Tetragonal CsLiGa2S4 from first principles

This crystal was built from NaLiGa2S4 (I-4) by replacing Na by Cs.

We optimised the atoms and lattice with plane-wave r2SCAN in our DFT code, keeping the symmetry. We then ran the hybrid HSE06 (VASP) on the result. For comparison we relaxed it with PBEsol (our DFT code).

Computing times, on virtual CPUs of a shared Intel Xeon server
Method | k-points | One run
r2SCAN (our DFT code) | 5×5×5 | 2.1 min on 1 CPU
PBEsol (our DFT code) | 5×5×5 | 59 s on 1 CPU
r2SCAN+D3(BJ) (our DFT code) | 5×5×5 | 2 min on 1 CPU
PBE0 (VASP) | 3×3×3 | not given
HSE06 (VASP) | 3×3×3 | not given
One run is the wall time to compute the 8-atom cell from scratch, at fixed geometry with those k-points, plus any analysis of its bands, orbitals and charges, which differs between methods.

A machine-learned potential finds that this structure, once disturbed, distorts and gains at least 60 meV per atom. The formation energy's elemental references include the S8 molecule.

The crystal is tetragonal (I-4). Its primitive cell in JSON:
{"lattice_angstrom": [[-3.324, 3.324, 4.5866], [3.324, -3.324, 4.5866], [3.324, 3.324, -4.5866]], "species": ["Li", "Cs", "S", "S", "S", "S", "Ga", "Ga"], "fractional": [[0.25, 0.75, 0.5], [0.0, 0.0, 0.0], [0.4892, 0.8717, 0.0616], [0.1283, 0.1899, 0.6175], [0.8101, 0.4276, 0.9384], [0.5724, 0.5108, 0.3825], [0.5, 0.5, 0.0], [0.75, 0.25, 0.5]]}

Band gap (eV): r2SCAN gives 2.54, HSE06 gives 3.18, PBEsol gives 1.99
Formation energy (eV/atom): r2SCAN gives −1.063, PBEsol gives −0.915
Volume per atom (Å³): r2SCAN gives 25.34, PBEsol gives 24.61
Harmonic-mean electron mass (m_e): r2SCAN gives 0.373, PBEsol gives 0.337
Mean electronic permittivity: r2SCAN gives 4.53, PBEsol gives 5.08
Highest TO phonon at Γ (cm⁻¹): r2SCAN gives 365, PBEsol gives 354

In r2SCAN the gap is direct; the valence edge is mainly S p.

At 0 K, r2SCAN finds it unstable, with imaginary vibration at the zone centre (down to 54i cm⁻¹).